Crystal record: GaAlNAs (Cc)

This crystal was modelled from GaAlNP (Cc; itself made from GaN by substitution) by replacing P by As.

Structure relaxed by r2SCAN in the program VASP. Also run on that structure: G0W0@HSE06 (VASP).

Computing times, on virtual CPUs of a shared Intel Xeon server
Method | k-points | One run
r2SCAN (VASP) | 6×6×6 | 4.9 min on 1 CPU
mBJ (VASP) | 6×6×6 | 4.8 min on 1 CPU
TM (VASP) | 6×6×6 | 5.4 min on 1 CPU
DD-RSH-CAM (VASP) | 4×4×3 | 3.5 min on 16 CPUs
HSE06 (VASP) | 3×3×3 | 2.6 min on 16 CPUs
G0W0@HSE06 (VASP) | 3×3×3 | 14 min on 16 CPUs
evGW0@r2SCAN (VASP) | 3×3×3 | 8.2 min on 16 CPUs
One run is the wall time to compute the 8-atom cell from scratch, at fixed geometry with those k-points, plus any analysis of its bands, orbitals and charges, which differs between methods. One run of DD-RSH-CAM (VASP) leaves out the run for its permittivity. Semilocal runs correct the energies, forces and stresses of HSE06 (VASP) for a coarse k-mesh, and a single run's time leaves them out.

The G0W0@HSE06 gap is rough, as its basis and k-mesh aren't fully converged. A mobility here is the drift mobility that phonons alone allow, with no impurities, defects or alloy disorder; a Hall mobility can be 0.6 to 2 times that. It is from the Boltzmann equation at the r2SCAN geometry, with bands fitted to a separate HSE06 run and spin–orbit coupling added. The phonons and couplings are PBEsol's, as the program for them takes no meta-GGA. The phonons are adjusted to match the speeds of sound and zone-centre vibrations of r2SCAN (VASP), and PBEsol's permittivity is lowered by a rule tuned to measured ones. In tests with r2SCAN the mobility was 0.7 to 1.2 times the highest measured one for the purest crystals (Si, Ge, GaAs and InP). Across 33 crystals this ratio was typically 1.3, as it was with PBEsol, and between 0.8 and 5 in four cases out of five. A change of under about 10% can be numerical. For electrons and holes, two kinds of valley lie so close in energy that HSE06's usual error could change the mobility greatly.

Band gap (eV): r2SCAN gives 1.62, G0W0@HSE06 gives 2.29
Formation energy (eV/atom): r2SCAN gives −0.646
Volume per atom (Å³): r2SCAN gives 15.84
Electron mobility at 300 K (mean over directions), in cm²/(V s): r2SCAN gives 1465

In r2SCAN the valence edge is mainly As p and N p; the conduction edge is mainly Ga s, N s and As s. The self-consistent evGW0@r2SCAN in the program VASP gives a band gap of 2.17 eV. Local-orbital vdW-DF in the program SIESTA disagrees on the band gap, giving 0.77 eV.

At 0 K, r2SCAN finds no imaginary vibration at the zone centre.

Monoclinic, Cc (No. 9), with a = 7.165 Å, b = 7.159 Å, c = 6.062 Å, β = 125.4°
N 4a (0.495, 0.383, 0.250)
Al 4a (0.413, 0.416, 0.498)
As 4a (0.002, 0.373, 0.250)
Ga 4a (0.339, 0.159, 0.002)